MoW3B2 (Fmm2)

MoW3B2 was modelled from W2B (I4/mcm) by replacing 25% of the W by Mo in an ordered pattern.

Method
We optimised the atoms and lattice with plane-wave r2SCAN in VASP, keeping the symmetry. We then ran RPA@r2SCAN (VASP) on the result. For comparison we relaxed it with PBEsol (Quantum ESPRESSO) and the machine-learned potential MACE-MPA-0.

Computing times, on virtual CPUs of a shared Intel Xeon server
Method | k-points | One run
r2SCAN (VASP) | 11×11×11 | not given
r2SCAN (GPAW) | 11×11×11 | 4.1 min on 8 CPUs
PBEsol (Quantum ESPRESSO) | 11×11×11 | not given
RPA@r2SCAN (VASP) | n/a | not given
MACE-MPA-0 | n/a | under 1 s on 1 CPU
PBEsol+DMFT (w2dynamics) | 10×10×10 | not given
One run is the wall time to compute the 6-atom cell from scratch, at fixed geometry with those k-points, plus any analysis of its bands, orbitals and charges, which differs between methods. The RPA's time for a cell covers about twenty starts of its program, on the primitive cell and several k-meshes, which count as one run. DMFT's k-points and times are for primitive cells, which can have fewer atoms, and one run covers its bands and all the iterations of its loop.

The RPA's numerical error is about 5 meV per atom in a crystal with a clear gap and 15 in one without, or at times three times that, so it doesn't resolve smaller differences. The density of states is a broadened average over interpolated bands, and can be 20% or more from the value at the Fermi level itself.

Properties
Method | Formation energy (eV/atom) | Volume per atom (Å³) | Density of states within 0.4 eV of E_F (states/eV per atom)
r2SCAN | −0.278 | 12.27 | 0.53
PBEsol | −0.322 | 12.10 | 0.57
RPA@r2SCAN | −0.279 | n/a | n/a
MACE-MPA-0 | −0.296 | 12.30 | n/a

It has no band gap in r2SCAN, and the states at the Fermi level are mainly W d and Mo d. Dynamical mean-field theory (PBEsol+DMFT in w2dynamics; U = 3.2 eV and J = 0.53 eV on Mo d) describes the paramagnet at 600 K. Such results depend on U and J. The paramagnet is a Fermi liquid. It has a mass enhancement of 1.0 and no large unscreened d moment.

Stability
At 0 K, MACE-MPA-0 finds it unstable, with imaginary vibration at the zone centre (down to 144i cm⁻¹).

Structure
Orthorhombic, Fmm2 (No. 42), with a = 4.760 Å, b = 7.885 Å, c = 7.846 Å
B 8b (1/4, 1/4, 0.250)
Mo 4a (0, 0, 0.171)
W 4a (0, 0, 0.830), 8c (0, 0.170, 0.500)